Relaxed structures: Mn4Co5Ni

One point defect at a time was put into Mn4Co5Ni: Ni-on-Mn antisite (14-fold site); Ni vacancy. The perfect cell has 40 atoms. Its lattice was held, and the atoms relaxed.

A neutral Ni-on-Mn antisite (14-fold site) in Mn4Co5Ni (P4/mmm), 40-atom cell, spin-polarized, relaxed in r2SCAN:
{"group": "I4mm", "cell": {"a": 5.698, "c": 28.33}, "sites": [["Co", "8c", 0.2451, 0.2451, 0.3986], ["Co", "8c", 0.2485, 0.2485, 0.2976], ["Co", "8c", 0.2494, 0.2494, 0.5004], ["Co", "8c", 0.2498, 0.2498, 0.6001], ["Co", "8c", 0.2498, 0.2498, 0.2034], ["Mn", "2a", 0, 0, 0.0501], ["Mn", "2a", 0, 0, 0.1501], ["Mn", "2a", 0, 0, 0.4505], ["Mn", "2a", 0, 0, 0.5503], ["Mn", "2a", 0, 0, 0.6504], ["Mn", "2a", 0, 0, 0.8504], ["Mn", "2a", 0, 0, 0.9501], ["Mn", "4b", 0, 0.5, 0.0501], ["Mn", "4b", 0, 0.5, 0.1501], ["Mn", "4b", 0, 0.5, 0.3492], ["Mn", "4b", 0, 0.5, 0.4499], ["Ni", "2a", 0, 0, 0.2508], ["Ni", "2a", 0, 0, 0.3476], ["Ni", "2a", 0, 0, 0.7509], ["Ni", "4b", 0, 0.5, 0.2502]]}

A neutral Ni-on-Mn antisite (14-fold site) in Mn4Co5Ni (P4/mmm), 40-atom cell, spin-polarized, relaxed in PBEsol:
{"group": "I4mm", "cell": {"a": 5.608, "c": 27.829}, "sites": [["Co", "8c", 0.2352, 0.2352, 0.7995], ["Co", "8c", 0.2363, 0.2363, 0.1999], ["Co", "8c", 0.2488, 0.2488, 0.6013], ["Co", "8c", 0.2495, 0.2495, 0.899], ["Co", "8c", 0.2497, 0.2497, 0.9998], ["Mn", "2a", 0, 0, 0.0507], ["Mn", "2a", 0, 0, 0.1496], ["Mn", "2a", 0, 0, 0.4483], ["Mn", "2a", 0, 0, 0.5505], ["Mn", "2a", 0, 0, 0.6541], ["Mn", "2a", 0, 0, 0.8509], ["Mn", "2a", 0, 0, 0.9498], ["Mn", "4b", 0, 0.5, 0.0507], ["Mn", "4b", 0, 0.5, 0.1524], ["Mn", "4b", 0, 0.5, 0.3481], ["Mn", "4b", 0, 0.5, 0.4491], ["Ni", "2a", 0, 0, 0.257], ["Ni", "2a", 0, 0, 0.3454], ["Ni", "2a", 0, 0, 0.7447], ["Ni", "4b", 0, 0.5, 0.2501]]}

A neutral Ni vacancy in Mn4Co5Ni (P4/mmm), 40-atom cell, spin-polarized, relaxed in r2SCAN:
{"group": "I4/mmm", "cell": {"a": 5.698, "c": 28.33}, "sites": [["Co", "8f", 0.25, 0.25, 0.25], ["Co", "16m", 0.2447, 0.2447, 0.453], ["Co", "16m", 0.2493, 0.2493, 0.1499], ["Mn", "4e", 0, 0, 0.0978], ["Mn", "4e", 0, 0, 0.1996], ["Mn", "4e", 0, 0, 0.3], ["Mn", "4e", 0, 0, 0.399], ["Mn", "8g", 0, 0.5, 0.0996], ["Mn", "8g", 0, 0.5, 0.1999], ["Ni", "2a", 0, 0, 0], ["Ni", "4c", 0, 0.5, 0]]}

A neutral Ni vacancy in Mn4Co5Ni (P4/mmm), 40-atom cell, spin-polarized, relaxed in PBEsol:
{"group": "I4/mmm", "cell": {"a": 5.608, "c": 27.829}, "sites": [["Co", "8f", 0.25, 0.25, 0.25], ["Co", "16m", 0.2318, 0.2318, 0.0474], ["Co", "16m", 0.2482, 0.2482, 0.3528], ["Mn", "4e", 0, 0, 0.0993], ["Mn", "4e", 0, 0, 0.1988], ["Mn", "4e", 0, 0, 0.3014], ["Mn", "4e", 0, 0, 0.4076], ["Mn", "8g", 0, 0.5, 0.0957], ["Mn", "8g", 0, 0.5, 0.1985], ["Ni", "2b", 0, 0, 0.5], ["Ni", "4c", 0, 0.5, 0]]}
